Relaxed structures: Ti2V4Pd3

Shear strain was applied to Ti2V4Pd3 between [010] and [001]. The strain is the decrease of the right angle between them, in hundredths of a radian. Indices refer to the conventional cell of the ordered crystal (Fmm2). On the tetragonal axes of the simpler crystal in which V and Ti aren't told apart, [001] is of the type <001> and [010] is of the type <110>. Only the atoms relaxed in the strained cells.

Ti2V4Pd3 (Fmm2), relaxed in vdW-DF2 (VASP):
{"group": "Fmm2", "cell": {"a": 4.467, "b": 13.357, "c": 9.532}, "sites": [["Pd", "4a", 0, 0, 0.671], ["Pd", "8c", 0, 0.1617, 0.1627], ["Ti", "8c", 0, 0.168, 0.8357], ["V", "4a", 0, 0, 0.3568], ["V", "4a", 0, 0, 0.9924], ["V", "8c", 0, 0.1632, 0.4914]]}

Ti2V4Pd3 (Fmm2), relaxed in HSE06 (our DFT code):
{"group": "Fmm2", "cell": {"a": 4.341, "b": 12.921, "c": 9.301}, "sites": [["Pd", "4a", 0, 0, 0.6718], ["Pd", "8c", 0, 0.1581, 0.1623], ["Ti", "8c", 0, 0.1693, 0.8337], ["V", "4a", 0, 0, 0.3591], ["V", "4a", 0, 0, 0.9928], ["V", "8c", 0, 0.1609, 0.4922]]}

Ti2V4Pd3 (Fmm2), +1.5% shear strain between [010] and [001], relaxed in r2SCAN (our DFT code):
{"group": "Cm", "cell": {"a": 9.219, "b": 4.358, "c": 7.938, "beta": 124.63}, "sites": [["Pd", "2a", 0.1801, 0.5, 0.3523], ["Pd", "2a", 0.3305, 0, 0.6661], ["Pd", "2a", 0.4933, 0.5, 0.9813], ["Ti", "2a", 0.334, 0, 0.0028], ["Ti", "2a", 0.4984, 0.5, 0.3296], ["V", "2a", 0.0074, 0, 0.6663], ["V", "2a", 0.1454, 0.5, 0.6673], ["V", "2a", 0.1692, 0.5, 0.9956], ["V", "2a", 0.3416, 0, 0.3387]]}

Ti2V4Pd3 (Fmm2), +1.5% shear strain between [010] and [001], relaxed in PBEsol (our DFT code):
{"group": "Cm", "cell": {"a": 9.09, "b": 4.34, "c": 7.885, "beta": 124.34}, "sites": [["Pd", "2a", 0.1794, 0.5, 0.3518], ["Pd", "2a", 0.331, 0, 0.6661], ["Pd", "2a", 0.4932, 0.5, 0.9819], ["Ti", "2a", 0.3335, 0, 0.0027], ["Ti", "2a", 0.4981, 0.5, 0.33], ["V", "2a", 0.0081, 0, 0.6664], ["V", "2a", 0.1457, 0.5, 0.6672], ["V", "2a", 0.1699, 0.5, 0.9967], ["V", "2a", 0.341, 0, 0.3372]]}

Ti2V4Pd3 (Fmm2), +1.5% shear strain between [010] and [001], relaxed in vdW-DF2 (VASP):
{"group": "Cm", "cell": {"a": 9.527, "b": 4.468, "c": 8.147, "beta": 124.92}, "sites": [["Pd", "2a", 0.176, 0.5, 0.3437], ["Pd", "2a", 0.3285, 0, 0.6657], ["Pd", "2a", 0.4989, 0.5, 0.9903], ["Ti", "2a", 0.332, 0, 0.0023], ["Ti", "2a", 0.4963, 0.5, 0.3303], ["V", "2a", 0.0075, 0, 0.6667], ["V", "2a", 0.1432, 0.5, 0.6669], ["V", "2a", 0.1719, 0.5, 0.9936], ["V", "2a", 0.3457, 0, 0.3405]]}

Ti2V4Pd3 (Fmm2), +1.5% shear strain between [010] and [001], relaxed in HSE06 (our DFT code):
{"group": "Cm", "cell": {"a": 9.304, "b": 4.341, "c": 7.903, "beta": 125.2}, "sites": [["Pd", "2a", 0.1801, 0.5, 0.3506], ["Pd", "2a", 0.3282, 0, 0.6663], ["Pd", "2a", 0.4949, 0.5, 0.9824], ["Ti", "2a", 0.335, 0, 0.0047], ["Ti", "2a", 0.4971, 0.5, 0.3273], ["V", "2a", 0.0071, 0, 0.6661], ["V", "2a", 0.1415, 0.5, 0.6678], ["V", "2a", 0.1685, 0.5, 0.9893], ["V", "2a", 0.3476, 0, 0.3455]]}

Ti2V4Pd3 (Fmm2), +3% shear strain between [010] and [001], relaxed in r2SCAN (our DFT code):
{"group": "Cm", "cell": {"a": 9.22, "b": 4.358, "c": 7.882, "beta": 124.06}, "sites": [["Pd", "2a", 0.1812, 0.5, 0.3531], ["Pd", "2a", 0.3303, 0, 0.6656], ["Pd", "2a", 0.4923, 0.5, 0.9808], ["Ti", "2a", 0.3334, 0, 0.0024], ["Ti", "2a", 0.4988, 0.5, 0.3291], ["V", "2a", 0.0074, 0, 0.666], ["V", "2a", 0.1457, 0.5, 0.6679], ["V", "2a", 0.1688, 0.5, 0.9962], ["V", "2a", 0.3421, 0, 0.339]]}

Ti2V4Pd3 (Fmm2), +3% shear strain between [010] and [001], relaxed in PBEsol (our DFT code):
{"group": "Cm", "cell": {"a": 9.091, "b": 4.34, "c": 7.829, "beta": 123.75}, "sites": [["Pd", "2a", 0.1804, 0.5, 0.3525], ["Pd", "2a", 0.3308, 0, 0.6657], ["Pd", "2a", 0.4924, 0.5, 0.9815], ["Ti", "2a", 0.3329, 0, 0.0024], ["Ti", "2a", 0.4984, 0.5, 0.3296], ["V", "2a", 0.0081, 0, 0.666], ["V", "2a", 0.1459, 0.5, 0.6678], ["V", "2a", 0.1695, 0.5, 0.9971], ["V", "2a", 0.3414, 0, 0.3374]]}

Ti2V4Pd3 (Fmm2), +3% shear strain between [010] and [001], relaxed in vdW-DF2 (VASP):
{"group": "Cm", "cell": {"a": 9.528, "b": 4.468, "c": 8.089, "beta": 124.34}, "sites": [["Pd", "2a", 0.1766, 0.5, 0.3442], ["Pd", "2a", 0.328, 0, 0.6649], ["Pd", "2a", 0.4987, 0.5, 0.9905], ["Ti", "2a", 0.3317, 0, 0.0019], ["Ti", "2a", 0.4963, 0.5, 0.33], ["V", "2a", 0.0076, 0, 0.6666], ["V", "2a", 0.1433, 0.5, 0.6671], ["V", "2a", 0.1718, 0.5, 0.994], ["V", "2a", 0.346, 0, 0.3408]]}

Ti2V4Pd3 (Fmm2), +3% shear strain between [010] and [001], relaxed in HSE06 (our DFT code):
{"group": "Cm", "cell": {"a": 9.305, "b": 4.341, "c": 7.846, "beta": 124.63}, "sites": [["Pd", "2a", 0.1813, 0.5, 0.3519], ["Pd", "2a", 0.3283, 0, 0.6661], ["Pd", "2a", 0.4931, 0.5, 0.9805], ["Ti", "2a", 0.3344, 0, 0.0042], ["Ti", "2a", 0.4973, 0.5, 0.3266], ["V", "2a", 0.0074, 0, 0.6653], ["V", "2a", 0.1421, 0.5, 0.6691], ["V", "2a", 0.1682, 0.5, 0.9906], ["V", "2a", 0.348, 0, 0.3458]]}

Ti2V4Pd3 (Fmm2), +4.5% shear strain between [010] and [001], relaxed in r2SCAN (our DFT code):
{"group": "Cm", "cell": {"a": 9.221, "b": 4.358, "c": 7.826, "beta": 123.48}, "sites": [["Pd", "2a", 0.1825, 0.5, 0.3543], ["Pd", "2a", 0.3302, 0, 0.6653], ["Pd", "2a", 0.4909, 0.5, 0.9797], ["Ti", "2a", 0.3327, 0, 0.0019], ["Ti", "2a", 0.4993, 0.5, 0.3286], ["V", "2a", 0.0076, 0, 0.6655], ["V", "2a", 0.1459, 0.5, 0.6685], ["V", "2a", 0.1683, 0.5, 0.9969], ["V", "2a", 0.3425, 0, 0.3392]]}

Ti2V4Pd3 (Fmm2), +4.5% shear strain between [010] and [001], relaxed in PBEsol (our DFT code):
{"group": "Cm", "cell": {"a": 9.092, "b": 4.34, "c": 7.773, "beta": 123.17}, "sites": [["Pd", "2a", 0.1816, 0.5, 0.3534], ["Pd", "2a", 0.3306, 0, 0.6653], ["Pd", "2a", 0.4913, 0.5, 0.9809], ["Ti", "2a", 0.3323, 0, 0.0021], ["Ti", "2a", 0.499, 0.5, 0.3292], ["V", "2a", 0.0082, 0, 0.6656], ["V", "2a", 0.1461, 0.5, 0.6684], ["V", "2a", 0.169, 0.5, 0.9976], ["V", "2a", 0.3419, 0, 0.3375]]}

Ti2V4Pd3 (Fmm2), +4.5% shear strain between [010] and [001], relaxed in vdW-DF2 (VASP):
{"group": "Cm", "cell": {"a": 9.529, "b": 4.468, "c": 8.031, "beta": 123.77}, "sites": [["Pd", "2a", 0.1773, 0.5, 0.3449], ["Pd", "2a", 0.3275, 0, 0.664], ["Pd", "2a", 0.4984, 0.5, 0.9905], ["Ti", "2a", 0.3314, 0, 0.0015], ["Ti", "2a", 0.4965, 0.5, 0.3298], ["V", "2a", 0.0076, 0, 0.6665], ["V", "2a", 0.1433, 0.5, 0.6674], ["V", "2a", 0.1717, 0.5, 0.9945], ["V", "2a", 0.3463, 0, 0.3409]]}

Ti2V4Pd3 (Fmm2), +4.5% shear strain between [010] and [001], relaxed in HSE06 (our DFT code):
{"group": "Cm", "cell": {"a": 9.306, "b": 4.341, "c": 7.79, "beta": 124.06}, "sites": [["Pd", "2a", 0.1835, 0.5, 0.3549], ["Pd", "2a", 0.3289, 0, 0.6662], ["Pd", "2a", 0.4897, 0.5, 0.9765], ["Ti", "2a", 0.3337, 0, 0.0036], ["Ti", "2a", 0.4981, 0.5, 0.3257], ["V", "2a", 0.0083, 0, 0.664], ["V", "2a", 0.1426, 0.5, 0.6707], ["V", "2a", 0.1675, 0.5, 0.9931], ["V", "2a", 0.3477, 0, 0.3453]]}
